Relaxed structures: GdO

Films of GdO with (110) faces were cut to different thicknesses. Each has the bulk's composition, and bare surfaces. The in-plane lattice was held at the bulk's, and all atoms relaxed.

GdO (F-43m), spin-polarized, not the ground state, relaxed in PBE (VASP):
{"group": "F-43m", "cell": {"a": 5.389}, "sites": [["Gd", "4a", 0, 0, 0], ["O", "4c", 0.25, 0.25, 0.25]]}

The (110) surface of GdO (F-43m), 5.7 Å film, spin-polarized, not the ground state, relaxed in PBE (VASP):
6
Lattice="5.3884 0 0 0 3.8102 0 0 0 16.8102" pbc="T T F"
Gd 2.849 1.905 6.648
O 3.908 0 6.662
Gd 5.31 0 8.405
O 1.381 1.905 8.405
O 3.908 0 10.148
Gd 2.849 1.905 10.162

The (110) surface of GdO (F-43m), 7.6 Å film, spin-polarized, not the ground state, relaxed in PBE (VASP):
8
Lattice="5.3884 0 0 0 3.8102 0 0 0 18.7153" pbc="T T F"
O 3.94 0 6.648
Gd 2.901 1.905 6.67
O 1.308 1.905 8.251
Gd 5.322 0 8.462
Gd 2.627 1.905 10.254
O 4.002 0 10.464
Gd 0.207 0 12.046
O 1.246 1.905 12.067
